Relaxed structures: Cr3GeC

In Cr3GeC, one Ge atom in 6 was replaced by Si, Ga or In. All runs used one cell of 30 atoms, in which the atoms and the lattice relaxed.

Cr3GeC (Cmcm), spin-polarized, relaxed in PBEsol:
{"group": "Cmcm", "cell": {"a": 2.841, "b": 10.115, "c": 7.565}, "sites": [["C", "4a", 0, 0, 0], ["Cr", "4c", 0, 0.0296, 0.25], ["Cr", "8f", 0, 0.374, 0.0461], ["Ge", "4c", 0, 0.262, 0.75]]}

Si substituting for Ge in Cr3GeC (Cmcm), 1 in 6, spin-polarized, relaxed in PBEsol:
{"group": "Amm2", "cell": {"a": 7.558, "b": 8.504, "c": 10.076}, "sites": [["C", "4c", 0.2505, 0, 0.3324], ["C", "8f", 0.2494, 0.1667, 0.8333], ["Cr", "2a", 0, 0, 0.359], ["Cr", "2b", 0.5, 0, 0.3012], ["Cr", "4c", 0.2033, 0, 0.7076], ["Cr", "4c", 0.2895, 0, 0.9622], ["Cr", "4d", 0, 0.1624, 0.8666], ["Cr", "4e", 0.5, 0.1659, 0.8056], ["Cr", "8f", 0.2015, 0.1663, 0.2058], ["Cr", "8f", 0.2958, 0.1664, 0.4587], ["Ge", "2b", 0.5, 0, 0.5958], ["Ge", "4d", 0, 0.1665, 0.5702], ["Ge", "4e", 0.5, 0.1674, 0.0945], ["Si", "2a", 0, 0, 0.0742]]}

Si substituting for Ge in Cr3GeC (Cmcm), 1 in 6, spin-polarized, relaxed in r2SCAN (doubtful):
{"group": "Amm2", "cell": {"a": 7.604, "b": 8.623, "c": 10.41}, "sites": [["C", "4c", 0.2504, 0, 0.3331], ["C", "8f", 0.2493, 0.1668, 0.8331], ["Cr", "2a", 0, 0, 0.3687], ["Cr", "2b", 0.5, 0, 0.2959], ["Cr", "4c", 0.2029, 0, 0.7079], ["Cr", "4c", 0.2919, 0, 0.9605], ["Cr", "4d", 0, 0.1645, 0.8729], ["Cr", "4e", 0.5, 0.1667, 0.7972], ["Cr", "8f", 0.201, 0.165, 0.2065], ["Cr", "8f", 0.2968, 0.1667, 0.4587], ["Ge", "2b", 0.5, 0, 0.5951], ["Ge", "4d", 0, 0.1677, 0.5716], ["Ge", "4e", 0.5, 0.1666, 0.0944], ["Si", "2a", 0, 0, 0.0721]]}

Ga substituting for Ge in Cr3GeC (Cmcm), 1 in 6, spin-polarized, relaxed in PBEsol:
{"group": "Amm2", "cell": {"a": 7.59, "b": 8.511, "c": 10.104}, "sites": [["C", "4c", 0.2497, 0, 0.3333], ["C", "8f", 0.2502, 0.1664, 0.8335], ["Cr", "2a", 0, 0, 0.3619], ["Cr", "2b", 0.5, 0, 0.3056], ["Cr", "4c", 0.2034, 0, 0.7066], ["Cr", "4c", 0.2998, 0, 0.9581], ["Cr", "4d", 0, 0.1677, 0.8611], ["Cr", "4e", 0.5, 0.1673, 0.8038], ["Cr", "8f", 0.2066, 0.1672, 0.2078], ["Cr", "8f", 0.2957, 0.1668, 0.4602], ["Ga", "2a", 0, 0, 0.0708], ["Ge", "2b", 0.5, 0, 0.5953], ["Ge", "4d", 0, 0.17, 0.5717], ["Ge", "4e", 0.5, 0.1664, 0.0957]]}

In substituting for Ge in Cr3GeC (Cmcm), 1 in 6, spin-polarized, relaxed in PBEsol:
{"group": "Amm2", "cell": {"a": 7.677, "b": 8.542, "c": 10.118}, "sites": [["C", "4c", 0.2494, 0, 0.3361], ["C", "8f", 0.2525, 0.165, 0.8349], ["Cr", "2a", 0, 0, 0.3671], ["Cr", "2b", 0.5, 0, 0.3163], ["Cr", "4c", 0.2066, 0, 0.7059], ["Cr", "4c", 0.3138, 0, 0.9547], ["Cr", "4d", 0, 0.1841, 0.8432], ["Cr", "4e", 0.5, 0.1703, 0.8016], ["Cr", "8f", 0.2153, 0.1678, 0.2105], ["Cr", "8f", 0.2928, 0.1688, 0.4632], ["Ge", "2b", 0.5, 0, 0.5934], ["Ge", "4d", 0, 0.1711, 0.5747], ["Ge", "4e", 0.5, 0.1641, 0.0976], ["In", "2a", 0, 0, 0.061]]}

In substituting for Ge in Cr3GeC (Cmcm), 1 in 6, spin-polarized, relaxed in r2SCAN (doubtful):
{"group": "Amm2", "cell": {"a": 7.885, "b": 8.689, "c": 10.509}, "sites": [["C", "4c", 0.2473, 0, 0.3315], ["C", "8f", 0.2445, 0.1643, 0.8335], ["Cr", "2a", 0, 0, 0.3787], ["Cr", "2b", 0.5, 0, 0.3039], ["Cr", "4c", 0.2218, 0, 0.7035], ["Cr", "4c", 0.301, 0, 0.9524], ["Cr", "4d", 0, 0.1702, 0.8737], ["Cr", "4e", 0.5, 0.1701, 0.7984], ["Cr", "8f", 0.2289, 0.1714, 0.208], ["Cr", "8f", 0.2919, 0.168, 0.4562], ["Ge", "2b", 0.5, 0, 0.5822], ["Ge", "4d", 0, 0.168, 0.5817], ["Ge", "4e", 0.5, 0.1641, 0.0881], ["In", "2a", 0, 0, 0.0857]]}
